Relaxed structures: LiNbCoAl

The Li and Co atoms of LiNbCoAl were arranged in different patterns on the sites that they share. All patterns used one cell of 16 atoms with 8 of these sites, and the atoms and the lattice relaxed.

LiNbCoAl (F-43m), relaxed in r2SCAN (VASP):
{"group": "F-43m", "cell": {"a": 5.916}, "sites": [["Al", "4d", 0.25, 0.25, 0.75], ["Co", "4b", 0, 0, 0.5], ["Li", "4a", 0, 0, 0], ["Nb", "4c", 0.25, 0.25, 0.25]]}

LiNbCoAl (P42/mmc), spin-polarized, relaxed in r2SCAN (VASP):
{"group": "P4_2/mmc", "cell": {"a": 4.21, "c": 6.046}, "sites": [["Al", "2d", 0, 0.5, 0.5], ["Co", "2f", 0.5, 0.5, 0.25], ["Li", "2e", 0, 0, 0.25], ["Nb", "2c", 0, 0.5, 0]]}

LiNbCoAl (P42/mmc), spin-polarized, relaxed in PBEsol (Quantum ESPRESSO):
{"group": "P4_2/mmc", "cell": {"a": 4.179, "c": 5.99}, "sites": [["Al", "2d", 0, 0.5, 0.5], ["Co", "2f", 0.5, 0.5, 0.25], ["Li", "2e", 0, 0, 0.25], ["Nb", "2c", 0, 0.5, 0]]}

LiNbCoAl (P-43m), relaxed in PBEsol (Quantum ESPRESSO):
{"group": "P-43m", "cell": {"a": 5.96}, "sites": [["Al", "4e", 0.2503, 0.2503, 0.2503], ["Co", "1b", 0.5, 0.5, 0.5], ["Co", "3c", 0, 0.5, 0.5], ["Li", "1a", 0, 0, 0], ["Li", "3d", 0, 0, 0.5], ["Nb", "4e", 0.2611, 0.2611, 0.7389]]}

LiNbCoAl (P4/nmm), relaxed in r2SCAN (VASP):
{"group": "P4/nmm", "origin": 2, "cell": {"a": 4.264, "c": 5.93}, "sites": [["Al", "2c", 0.25, 0.25, 0.7487], ["Co", "2b", 0.25, 0.75, 0.5], ["Li", "2a", 0.25, 0.75, 0], ["Nb", "2c", 0.25, 0.25, 0.269]]}

LiNbCoAl (P4/nmm), relaxed in PBEsol (Quantum ESPRESSO):
{"group": "P4/nmm", "origin": 2, "cell": {"a": 4.249, "c": 5.904}, "sites": [["Al", "2c", 0.25, 0.25, 0.7504], ["Co", "2b", 0.25, 0.75, 0.5], ["Li", "2a", 0.25, 0.75, 0], ["Nb", "2c", 0.25, 0.25, 0.2702]]}
